Relaxed structures: Tl2O

In a sheet of Tl2O, every O atom was replaced by S or Se. Each began in the structure of Tl2O, and the atoms and the in-plane lattice relaxed within its symmetry.

A sheet of Tl2O, relaxed in r2SCAN (VASP):
3
Lattice="3.5225 0 0 -1.7612 3.0505 0 0 0 16.0218" pbc="T T F"
Tl 0 2.034 6.491
O 1.761 1.017 8.012
Tl 0 0 9.533

A sheet of Tl2O, relaxed in PBEsol (Quantum ESPRESSO):
3
Lattice="3.4643 0 0 -1.7322 3.0002 0 0 0 16.0218" pbc="T T F"
Tl 0 2 6.484
O 1.732 1 8.012
Tl 0 0 9.54

A sheet of Tl2O, relaxed in WC (GPAW):
3
Lattice="3.4594 0 0 -1.7297 2.996 0 0 0 16.0218" pbc="T T F"
Tl 0 1.997 6.487
O 1.73 0.999 8.012
Tl 0 0 9.537

A sheet of Tl2O, relaxed in LDA (SIESTA):
3
Lattice="3.4407 0 0 -1.7203 2.9797 0 0 0 16.0218" pbc="T T F"
Tl 0 1.986 6.494
O 1.72 0.993 8.012
Tl 0 0 9.531

A sheet of Tl2S, relaxed in r2SCAN (VASP):
3
Lattice="4.0549 0 0 -2.0274 3.5116 0 0 0 16.5845" pbc="T T F"
Tl 0 2.341 6.561
S 2.027 1.171 8.292
Tl 0 0 10.024

A sheet of Tl2S, relaxed in PBEsol (Quantum ESPRESSO):
3
Lattice="3.9699 0 0 -1.9849 3.438 0 0 0 16.5845" pbc="T T F"
Tl 0 2.292 6.564
S 1.985 1.146 8.292
Tl 0 0 10.021

A sheet of Tl2S, relaxed in WC (GPAW):
3
Lattice="3.9786 0 0 -1.9893 3.4456 0 0 0 16.5845" pbc="T T F"
Tl 0 2.297 6.57
S 1.989 1.149 8.292
Tl 0 0 10.014

A sheet of Tl2S, relaxed in LDA (SIESTA):
3
Lattice="3.9292 0 0 -1.9646 3.4028 0 0 0 16.5845" pbc="T T F"
Tl 0 2.269 6.549
S 1.965 1.134 8.292
Tl 0 0 10.036

A sheet of Tl2Se, relaxed in r2SCAN (VASP):
3
Lattice="4.247 0 0 -2.1235 3.678 0 0 0 16.7523" pbc="T T F"
Tl 0 2.452 6.606
Se 2.124 1.226 8.376
Tl 0 0 10.146

A sheet of Tl2Se, relaxed in PBEsol (Quantum ESPRESSO):
3
Lattice="4.185 0 0 -2.0925 3.6243 0 0 0 16.7523" pbc="T T F"
Tl 0 2.416 6.623
Se 2.093 1.208 8.376
Tl 0 0 10.13

A sheet of Tl2Se, relaxed in WC (GPAW):
3
Lattice="4.1824 0 0 -2.0912 3.6221 0 0 0 16.7523" pbc="T T F"
Tl 0 2.415 6.624
Se 2.091 1.207 8.376
Tl 0 0 10.129

A sheet of Tl2Se, relaxed in LDA (SIESTA):
3
Lattice="4.1227 0 0 -2.0613 3.5703 0 0 0 16.7523" pbc="T T F"
Tl 0 2.38 6.592
Se 2.061 1.19 8.376
Tl 0 0 10.161
